Relaxed structures: Ti6GaC

Films of Ti6GaC with (11-20) faces were cut to different thicknesses. Each has the bulk's composition, and bare surfaces. Indices refer to the conventional cell of the ordered crystal (R-3). The in-plane lattice was held at the bulk's, and all atoms relaxed.

Ti6GaC (R-3), relaxed in PBEsol:
{"group": "R-3", "cell": {"a": 7.713, "c": 7.035}, "sites": [["C", "3b", 0, 0, 0.5], ["Ga", "3a", 0, 0, 0], ["Ti", "18f", 0.0705, 0.824, 0.6665]]}

The (11-20) surface of Ti6GaC (R-3), 3.9 Å film, relaxed in r2SCAN:
8
Lattice="5.0853 -0.015 0 -1.7919 6.2693 0 0 0 16.2589" pbc="T T F"
Ti 3.513 0.955 6.681
Ti -0.942 5.777 7.079
Ti 1.778 4.501 7.647
C 2.543 -0.008 8.129
Ga -0.896 3.135 8.129
Ti 1.516 1.754 8.612
Ti 4.236 0.478 9.18
Ti -0.22 5.299 9.578

The (11-20) surface of Ti6GaC (R-3), 3.9 Å film, relaxed in PBEsol:
8
Lattice="5.0327 -0.0001 0 -1.755 6.2243 0 0 0 16.2589" pbc="T T F"
Ti 3.473 0.953 6.687
Ti -0.916 5.742 7.086
Ti 1.739 4.465 7.626
C 2.516 0 8.129
Ga -0.878 3.112 8.129
Ti 1.539 1.759 8.633
Ti 4.193 0.482 9.173
Ti -0.196 5.271 9.572

The (11-20) surface of Ti6GaC (R-3), 7.7 Å film, relaxed in r2SCAN:
16
Lattice="5.0853 -0.015 0 -1.7919 6.2693 0 0 0 20.1152" pbc="T T F"
Ti 3.594 0.929 6.677
Ti -0.931 5.68 7.095
Ti 1.7 4.506 7.646
C 2.525 0.013 8.084
Ga 4.166 3.124 8.18
Ti 1.529 1.801 8.527
Ti 4.167 0.491 9.32
Ti -0.167 5.401 9.788
Ti 2.564 3.988 10.327
Ti 0.023 2.629 10.795
Ti 2.661 1.319 11.589
Ga -1.769 6.265 11.935
C 1.665 3.106 12.032
Ti 0.697 4.883 12.469
Ti 3.328 3.709 13.02
Ti 0.596 2.191 13.438

The (11-20) surface of Ti6GaC (R-3), 7.7 Å film, relaxed in PBEsol:
16
Lattice="5.0327 -0.0001 0 -1.755 6.2243 0 0 0 20.1152" pbc="T T F"
Ti 3.509 0.919 6.708
Ti -0.893 5.663 7.136
Ti 1.683 4.466 7.619
C 2.513 0.002 8.151
Ga -0.875 3.118 8.183
Ti 1.58 1.809 8.588
Ti 4.17 0.5 9.315
Ti -0.135 5.339 9.815
Ti 2.535 3.997 10.301
Ti -0.015 2.612 10.8
Ti 2.575 1.303 11.527
Ga 3.275 6.219 11.932
C 1.642 3.11 11.965
Ti 0.717 4.87 12.496
Ti 3.293 3.673 12.98
Ti 0.646 2.193 13.407

The (11-20) surface of Ti6GaC (R-3), 11.6 Å film, relaxed in r2SCAN:
24
Lattice="5.0853 -0.015 0 -1.7919 6.2693 0 0 0 23.9715" pbc="T T F"
Ti 3.608 0.907 6.665
Ti -0.946 5.65 7.074
Ti 1.7 4.498 7.65
C 2.516 0.005 8.06
Ga 4.149 3.1 8.168
Ti 1.476 1.777 8.467
Ti 4.135 0.481 9.341
Ti -0.227 5.431 9.744
Ti 2.577 3.936 10.31
Ti 0.036 2.624 10.789
Ti 2.562 1.307 11.574
Ga 0 0 11.986
C 1.647 3.127 11.986
Ti 0.732 4.947 12.398
Ti 3.257 3.63 13.183
Ti 0.716 2.319 13.661
Ti 3.521 0.824 14.228
Ti -0.841 5.774 14.631
Ti 1.817 4.477 15.504
Ga -0.856 3.154 15.803
C 0.777 6.249 15.911
Ti 1.594 1.756 16.321
Ti 4.239 0.604 16.898
Ti -0.315 5.347 17.306

The (11-20) surface of Ti6GaC (R-3), 11.6 Å film, relaxed in PBEsol:
24
Lattice="5.0327 -0.0001 0 -1.755 6.2243 0 0 0 23.9715" pbc="T T F"
Ti 3.534 0.909 6.717
Ti -0.905 5.639 7.134
Ti 1.694 4.464 7.646
C 2.509 0.001 8.142
Ga 4.131 3.095 8.203
Ti 1.516 1.787 8.542
Ti 4.137 0.492 9.357
Ti -0.187 5.359 9.78
Ti 2.538 3.947 10.319
Ti 0.016 2.609 10.829
Ti 2.515 1.298 11.54
Ga 0 0 11.986
C 1.639 3.112 11.986
Ti 0.763 4.927 12.432
Ti 3.261 3.616 13.142
Ti 0.739 2.277 13.653
Ti 3.464 0.865 14.191
Ti -0.86 5.732 14.614
Ti 1.762 4.437 15.429
Ga -0.853 3.129 15.768
C 0.768 6.223 15.829
Ti 1.584 1.76 16.325
Ti 4.182 0.586 16.838
Ti -0.257 5.316 17.255
